Relaxed structures: ScRh6Ga5

In ScRh6Ga5, one Ga atom in 15 (site 3 of 3) was replaced by Zn or Ge. All runs used one cell of 36 atoms, in which the atoms and the lattice relaxed.

ScRh6Ga5 (C2/m), relaxed in HSE06:
{"group": "C2/m", "cell": {"a": 4.281, "b": 12.813, "c": 6.072, "beta": 90.05}, "sites": [["Ga", "2c", 0, 0, 0.5], ["Ga", "4g", 0, 0.3356, 0], ["Ga", "4h", 0, 0.3347, 0.5], ["Rh", "4i", 0.0004, 0.5, 0.2609], ["Rh", "8j", 0.0001, 0.1705, 0.7458], ["Sc", "2a", 0, 0, 0]]}

ScRh6Ga5 (C2/m), relaxed in HSE12:
{"group": "C2/m", "cell": {"a": 4.273, "b": 12.788, "c": 6.06, "beta": 90.06}, "sites": [["Ga", "2c", 0, 0, 0.5], ["Ga", "4g", 0, 0.3354, 0], ["Ga", "4h", 0, 0.3347, 0.5], ["Rh", "4i", 0.0004, 0.5, 0.2607], ["Rh", "8j", 0, 0.1704, 0.7458], ["Sc", "2a", 0, 0, 0]]}

Zn substituting for Ga (site 3 of 3) in ScRh6Ga5 (C2/m), 1 in 15, relaxed in r2SCAN:
36
Lattice="-4.2817 0 -6.0665 -6.4256 6.4194 0.0022 6.4256 6.4194 -0.0022" pbc="T T T"
Sc -2.14 6.421 -6.066
Ga -8.565 8.523 -6.064
Ga -8.567 4.317 -6.034
Rh -4.282 2.19 -4.52
Rh -6.402 4.221 -4.542
Rh -2.137 4.227 -4.522
Rh -8.565 6.445 -4.489
Rh -4.284 6.422 -4.475
Rh 0.004 6.421 -4.476
Rh -6.422 8.61 -4.518
Rh -2.141 8.599 -4.537
Rh -4.306 10.643 -4.536
Ga -2.141 2.126 -3.033
Ga -4.282 4.296 -3.031
Ga 0 4.296 -3.036
Ga -6.442 6.392 -3.032
Ga -2.141 6.422 -3.033
Ga 2.16 6.392 -3.034
Ga -4.263 8.56 -3.031
Ga -0.018 8.56 -3.035
Zn -2.141 10.719 -3.033
Rh -4.286 6.421 -1.59
Rh 0.002 6.422 -1.591
Rh 4.283 6.445 -1.578
Rh 0 2.19 -1.546
Rh -2.145 4.227 -1.544
Rh 2.12 4.221 -1.524
Rh -2.141 8.599 -1.529
Rh 2.14 8.61 -1.548
Rh 0.025 10.643 -1.53
Sc 0 0 0
Ga 0 4.314 0
Ga 4.285 4.317 -0.033
Sc -2.142 6.421 -0.001
Ga 0 8.523 0
Ga 4.284 8.523 -0.003

Zn substituting for Ga (site 3 of 3) in ScRh6Ga5 (C2/m), 1 in 15, relaxed in PBEsol:
36
Lattice="-4.2642 0 -6.0431 -6.3997 6.3945 0.0024 6.3997 6.3945 -0.0024" pbc="T T T"
Ga -8.532 4.306 -6.011
Sc -2.131 6.396 -6.042
Ga -8.531 8.485 -6.041
Rh -4.264 2.181 -4.504
Rh -6.377 4.205 -4.525
Rh -2.128 4.21 -4.507
Rh -8.53 6.418 -4.471
Rh -4.267 6.398 -4.458
Rh 0.004 6.396 -4.459
Rh -6.396 8.576 -4.502
Rh -2.132 8.567 -4.521
Rh -4.287 10.601 -4.52
Ga -2.132 2.119 -3.022
Ga -4.265 4.279 -3.019
Ga 0.001 4.279 -3.024
Ga -6.416 6.368 -3.021
Ga -2.132 6.397 -3.022
Ga 2.151 6.368 -3.022
Ga -4.246 8.527 -3.02
Ga -0.018 8.527 -3.023
Zn -2.132 10.676 -3.022
Rh -4.269 6.396 -1.584
Rh 0.002 6.398 -1.585
Rh 4.266 6.418 -1.572
Rh 0 2.181 -1.539
Rh -2.137 4.21 -1.537
Rh 2.113 4.205 -1.518
Rh -2.132 8.567 -1.522
Rh 2.131 8.576 -1.541
Rh 0.023 10.601 -1.523
Sc 0 0 0
Ga 0 4.302 0
Ga 4.268 4.306 -0.032
Sc -2.133 6.396 -0.001
Ga 0 8.485 0
Ga 4.266 8.485 -0.002

Zn substituting for Ga (site 3 of 3) in ScRh6Ga5 (C2/m), 1 in 15, relaxed in HSE06:
36
Lattice="-4.2799 0 -6.0604 -6.4212 6.411 0.0009 6.4212 6.411 -0.0009" pbc="T T T"
Sc -2.14 6.412 -6.06
Ga -8.562 4.306 -6.025
Rh -4.279 2.182 -4.516
Rh -6.395 4.22 -4.539
Rh -2.137 4.226 -4.516
Rh -8.56 6.441 -4.493
Rh -4.282 6.414 -4.476
Rh 0.002 6.413 -4.477
Rh -6.419 8.594 -4.514
Rh -2.141 8.579 -4.534
Rh -4.308 10.633 -4.533
Ga -2.14 2.123 -3.03
Ga -4.28 4.291 -3.027
Ga 0 4.291 -3.033
Ga -6.439 6.384 -3.03
Ga -2.14 6.414 -3.03
Ga 2.159 6.384 -3.03
Ga -4.261 8.548 -3.029
Ga -0.019 8.548 -3.031
Zn -2.14 10.705 -3.03
Rh -4.282 6.413 -1.583
Rh 0.002 6.414 -1.584
Rh 4.281 6.441 -1.567
Rh -0.001 2.182 -1.545
Rh -2.143 4.226 -1.544
Rh 2.115 4.22 -1.521
Rh -2.139 8.579 -1.526
Rh 2.139 8.594 -1.547
Rh 0.028 10.633 -1.527
Sc 0 0 0
Ga 0 4.302 0
Ga 4.282 4.306 -0.035
Sc -2.14 6.412 0
Ga -4.28 8.519 0
Ga 0 8.518 0
Ga 4.28 8.519 0

Zn substituting for Ga (site 3 of 3) in ScRh6Ga5 (C2/m), 1 in 15, relaxed in HSE12:
36
Lattice="-4.2731 0 -6.0481 -6.4102 6.3989 0.0005 6.4102 6.3989 -0.0005" pbc="T T T"
Ga -8.547 4.295 -6.013
Ga 0 8.506 -6.048
Rh -4.272 2.177 -4.506
Rh -6.384 4.213 -4.53
Rh -2.134 4.219 -4.507
Rh -8.546 6.429 -4.486
Rh -4.275 6.401 -4.469
Rh 0.002 6.4 -4.469
Rh -6.409 8.576 -4.505
Rh -2.138 8.561 -4.525
Rh -4.301 10.614 -4.524
Ga -2.137 2.118 -3.024
Ga -4.273 4.284 -3.021
Ga 0 4.284 -3.027
Ga -6.428 6.373 -3.024
Ga -2.137 6.401 -3.024
Ga 2.155 6.373 -3.024
Ga -4.254 8.532 -3.023
Ga -0.019 8.532 -3.025
Zn -2.137 10.685 -3.024
Rh -4.275 6.4 -1.579
Rh 0.002 6.401 -1.579
Rh 4.273 6.429 -1.562
Rh -0.001 2.177 -1.542
Rh -2.139 4.219 -1.541
Rh 2.111 4.213 -1.518
Rh -2.135 8.561 -1.523
Rh 2.136 8.576 -1.543
Rh 0.028 10.614 -1.524
Sc 0 0 0
Ga 0 4.291 0
Ga 4.274 4.295 -0.035
Sc -2.137 6.4 0
Sc 2.137 6.4 0
Ga -4.273 8.506 0
Ga 0 8.505 0

Ge substituting for Ga (site 3 of 3) in ScRh6Ga5 (C2/m), 1 in 15, relaxed in r2SCAN:
36
Lattice="-4.288 0 -6.0881 -6.4299 6.4181 -0.0014 6.4299 6.4181 0.0014" pbc="T T T"
Ga 0 4.311 -6.053
Sc -6.433 6.417 -6.088
Rh -4.288 2.2 -4.549
Rh -6.457 4.228 -4.525
Rh -2.148 4.223 -4.542
Rh -8.577 6.39 -4.482
Rh -4.287 6.415 -4.499
Rh -0.004 6.417 -4.492
Rh -6.434 8.615 -4.544
Rh -2.144 8.628 -4.529
Rh -4.262 10.644 -4.527
Ga -2.144 2.117 -3.044
Ga -4.29 4.295 -3.048
Ga 0.002 4.295 -3.04
Ga -6.414 6.445 -3.045
Ga -2.144 6.417 -3.044
Ga 2.126 6.445 -3.043
Ga -4.307 8.524 -3.045
Ga 0.019 8.524 -3.043
Ge -2.144 10.714 -3.044
Rh 2.169 4.228 -1.563
Rh -4.284 6.417 -1.596
Rh -0.001 6.415 -1.589
Rh 4.289 6.39 -1.606
Rh -2.144 8.628 -1.559
Rh -0.026 10.644 -1.561
Rh 0 2.2 -1.539
Rh -2.14 4.223 -1.546
Rh 2.146 8.615 -1.544
Ga -4.288 4.311 -0.036
Ga 0 4.315 0
Sc 2.145 6.417 -0.001
Ga -4.286 8.523 -0.001
Ga 0 8.526 0
Ga 4.286 8.523 0.001
Sc 0 12.835 0

Ge substituting for Ga (site 3 of 3) in ScRh6Ga5 (C2/m), 1 in 15, relaxed in PBEsol:
36
Lattice="-4.2701 0 -6.0686 -6.4029 6.3918 -0.0016 6.4029 6.3918 0.0016" pbc="T T T"
Sc -6.406 6.391 -6.068
Ga 0 4.299 -6.035
Rh -4.27 2.191 -4.536
Rh -6.429 4.21 -4.512
Rh -2.139 4.206 -4.529
Rh -8.541 6.364 -4.468
Rh -4.269 6.389 -4.484
Rh -0.004 6.391 -4.478
Rh -6.407 8.58 -4.531
Rh -2.135 8.593 -4.516
Rh -4.245 10.6 -4.513
Ga -2.135 2.11 -3.034
Ga -4.272 4.277 -3.038
Ga 0.001 4.277 -3.03
Ga -6.388 6.417 -3.035
Ga -2.135 6.391 -3.034
Ga 2.118 6.417 -3.033
Ga -4.288 8.491 -3.035
Ga 0.018 8.491 -3.033
Ge -2.135 10.669 -3.034
Rh 2.159 4.21 -1.556
Rh -4.266 6.391 -1.591
Rh -0.001 6.389 -1.584
Rh 4.271 6.364 -1.601
Rh -2.135 8.593 -1.552
Rh -0.026 10.6 -1.555
Rh 0 2.191 -1.533
Rh -2.131 4.206 -1.539
Rh 2.137 8.58 -1.537
Ga -4.271 4.299 -0.033
Ga 0 4.302 0
Sc 2.136 6.391 0
Ga -4.268 8.482 -0.001
Ga 0 8.485 0
Ga 4.268 8.482 0.001
Sc 0 12.782 0

Ge substituting for Ga (site 3 of 3) in ScRh6Ga5 (C2/m), 1 in 15, relaxed in HSE06:
36
Lattice="-4.2836 0 -6.0794 -6.4225 6.407 -0.002 6.4225 6.407 0.002" pbc="T T T"
Sc -6.427 6.406 -6.079
Ga -8.565 8.513 -6.08
Ga 0 4.298 -6.043
Rh -4.285 2.19 -4.541
Rh -6.454 4.226 -4.515
Rh -2.146 4.221 -4.536
Rh -8.568 6.374 -4.48
Rh -4.283 6.404 -4.498
Rh -0.004 6.406 -4.491
Rh -6.427 8.595 -4.538
Rh -2.142 8.611 -4.52
Rh -4.255 10.631 -4.52
Ga -2.142 2.113 -3.04
Ga -4.284 4.289 -3.045
Ga 0.001 4.289 -3.035
Ga -6.407 6.433 -3.041
Ga -2.142 6.405 -3.04
Ga 2.124 6.433 -3.038
Ga -4.303 8.508 -3.041
Ga 0.019 8.508 -3.038
Ge -2.142 10.698 -3.04
Rh 2.17 4.226 -1.565
Rh -4.279 6.406 -1.588
Rh -0.001 6.404 -1.581
Rh 4.284 6.374 -1.599
Rh -2.141 8.611 -1.56
Rh -0.028 10.631 -1.56
Rh 0.001 2.19 -1.538
Rh -2.138 4.221 -1.543
Rh 2.143 8.595 -1.541
Ga -4.284 4.298 -0.036
Ga 0 4.302 0
Sc 2.143 6.406 0
Ga 0 8.515 0
Ga 4.282 8.513 0
Sc 0 12.813 0

Ge substituting for Ga (site 3 of 3) in ScRh6Ga5 (C2/m), 1 in 15, relaxed in HSE12:
36
Lattice="-4.2768 0 -6.064 -6.4116 6.3964 -0.0025 6.4116 6.3964 0.0025" pbc="T T T"
Sc -6.416 6.395 -6.064
Ga -8.551 8.501 -6.064
Ga 0 4.289 -6.028
Rh -4.278 2.185 -4.529
Rh -6.443 4.22 -4.503
Rh -2.142 4.215 -4.525
Rh -8.554 6.364 -4.471
Rh -4.276 6.393 -4.488
Rh -0.005 6.396 -4.482
Rh -6.416 8.58 -4.527
Rh -2.139 8.596 -4.508
Rh -4.249 10.614 -4.509
Ga -2.138 2.109 -3.032
Ga -4.277 4.282 -3.037
Ga 0 4.282 -3.027
Ga -6.396 6.422 -3.034
Ga -2.138 6.394 -3.032
Ga 2.12 6.422 -3.03
Ga -4.295 8.494 -3.034
Ga 0.019 8.494 -3.03
Ge -2.138 10.681 -3.032
Rh 2.167 4.22 -1.561
Rh -4.272 6.396 -1.582
Rh 0 6.393 -1.576
Rh 4.277 6.364 -1.593
Rh -2.137 8.596 -1.556
Rh -0.028 10.614 -1.555
Rh 0.001 2.185 -1.535
Rh -2.135 4.215 -1.539
Rh 2.139 8.58 -1.537
Ga -4.277 4.289 -0.036
Ga 0 4.292 0
Sc 2.139 6.395 0
Ga 0 8.503 0
Ga 4.275 8.501 0
Sc 0 12.791 0
